Cubic Gd6Ni16Ge7 from first principles

The starting structure is that of Zr6Ni16Ge7 (Fm-3m), with Zr replaced by Gd.

VASP relaxed the atoms and the lattice in PBE+U, with PBE PAW potentials (Ni_pv, Ge_d, Gd), a 520 eV cutoff, Gaussian smearing of 0.1 eV, U = 6 eV on Gd f and 4×4×4 k-points along the computed cell's own vectors. The spins are collinear and spin–orbit coupling is left out, so no moment has an orbital part. An atom's moment is the part within a sphere round it, so the atoms' moments needn't add up to the cell's. In a test, a search of spin orders like the one below ended with antiparallel spins for three in four known antiferromagnets, and with parallel ones for seven in eight ferromagnets.

Computing times, on virtual CPUs of a shared server
Method | k-points | Work | Runs | Total CPU time
PBE+U (VASP) | 4×4×4 | 1 cell of 29 atoms, relaxed | 6 | 42 h
A total includes any relaxation, mostly from another method's geometry, and further runs for band edges, spin states, other properties or references, whose cells and meshes can differ.

The PBE+U formation energy is against the pure elements, each relaxed by the same method, and has no fitted corrections. In a test on known compounds, such values lay typically 0.05 eV per atom from measured enthalpies, and over 0.18 in one case of ten. It doesn't show whether the crystal is stable against other compounds.

Property | Method and value
Net spin moment of the 29-atom cell | PBE+U gives 44.10 μB
Formation energy | PBE+U gives −0.515 eV/atom
Volume | PBE+U gives 14.99 Å³ per atom

In PBE+U the state given has parallel spins, and no gap or one of under 0.1 eV. Its spins started with sizes of 1.5 μB on Ni and 7 μB on Gd. The crystal was first relaxed from a start with the spin of Gd opposed to those of the 3d metals, and two other patterns of signs were then tried at that geometry. The first state is the one given. The nearest other had antiparallel spins that cancel, and lay 10 meV per atom of Gd above it. An order that wasn't tried may lie lower. The relaxation kept the symmetry of the atoms and their starting spins. Any distortions of under 0.02 Å were then averaged out.

The crystal is cubic (Fm-3m). Its 29-atom cell in POSCAR format:
Gd6Ni16Ge7
1.0
0 6.0123 6.0123
6.0123 0 6.0123
6.0123 6.0123 0
Ni Ge Gd
16 7 6
Direct
0.378 0.378 0.378
0.5179 0.8274 0.8274
0.622 0.622 0.1339
0.1726 0.1726 0.4821
0.8274 0.8274 0.5179
0.1726 0.1726 0.1726
0.8274 0.8274 0.8274
0.378 0.378 0.8661
0.8274 0.5179 0.8274
0.622 0.622 0.622
0.378 0.8661 0.378
0.1339 0.622 0.622
0.622 0.1339 0.622
0.1726 0.4821 0.1726
0.8661 0.378 0.378
0.4821 0.1726 0.1726
0 0 0.5
0.5 0 0.5
0.5 0.5 0.5
0 0.5 0
0.5 0.5 0
0.5 0 0
0 0.5 0.5
0.2138 0.7862 0.7862
0.2138 0.7862 0.2138
0.7862 0.2138 0.2138
0.7862 0.2138 0.7862
0.7862 0.7862 0.2138
0.2138 0.2138 0.7862

Spin moments in μB, in the same order of atoms:
PBE+U: −0.01 −0.01 −0.01 −0.01 −0.01 −0.01 −0.01 −0.01 −0.01 −0.01 −0.01 −0.01 −0.01 −0.01 −0.01 −0.01 −0.01 −0.01 −0.01 −0.01 −0.01 −0.01 −0.01 6.95 6.95 6.95 6.95 6.95 6.95